Relaxed structures: TiFeH2

In TiFeH2, every Ti atom was replaced by Zr, Sn or Hf. Each began in the structure of TiFeH2, and the atoms and the lattice relaxed within its symmetry.

TiFeH2 (Cmmm), relaxed in PBE (CP2K) (doubtful):
{"group": "Cmmm", "cell": {"a": 6.127, "b": 7.018, "c": 2.788}, "sites": [["Fe", "4g", 0.2061, 0.5, 0], ["H", "2a", 0, 0, 0], ["H", "2c", 0, 0.5, 0.5], ["H", "4e", 0.25, 0.25, 0], ["Ti", "4j", 0, 0.2175, 0.5]]}

HfFeH2 (Cmmm), unstable to distortion according to a learned potential, relaxed in PBE (CP2K) (doubtful):
{"group": "Cmmm", "cell": {"a": 6.41, "b": 7.246, "c": 2.976}, "sites": [["Fe", "4g", 0.2073, 0.5, 0], ["H", "2a", 0, 0, 0], ["H", "2c", 0, 0.5, 0.5], ["H", "4e", 0.25, 0.25, 0], ["Hf", "4j", 0, 0.2208, 0.5]]}

SnFeH2 (Cmmm), held on the lattice of TiFeH2, relaxed in PBEsol (VASP) (doubtful):
{"group": "Cmmm", "cell": {"a": 6.041, "b": 6.92, "c": 2.757}, "sites": [["Fe", "4g", 0.2171, 0, 0], ["H", "2b", 0, 0.5, 0], ["H", "2d", 0, 0, 0.5], ["H", "4e", 0.25, 0.25, 0], ["Sn", "4j", 0, 0.2796, 0.5]]}

SnFeH2 (Cmmm), held on the lattice of TiFeH2, relaxed in PBE (CP2K) (doubtful):
{"group": "Cmmm", "cell": {"a": 6.127, "b": 7.021, "c": 2.788}, "sites": [["Fe", "4g", 0.2167, 0, 0], ["H", "2b", 0, 0.5, 0], ["H", "2d", 0, 0, 0.5], ["H", "4e", 0.25, 0.25, 0], ["Sn", "4j", 0, 0.2794, 0.5]]}
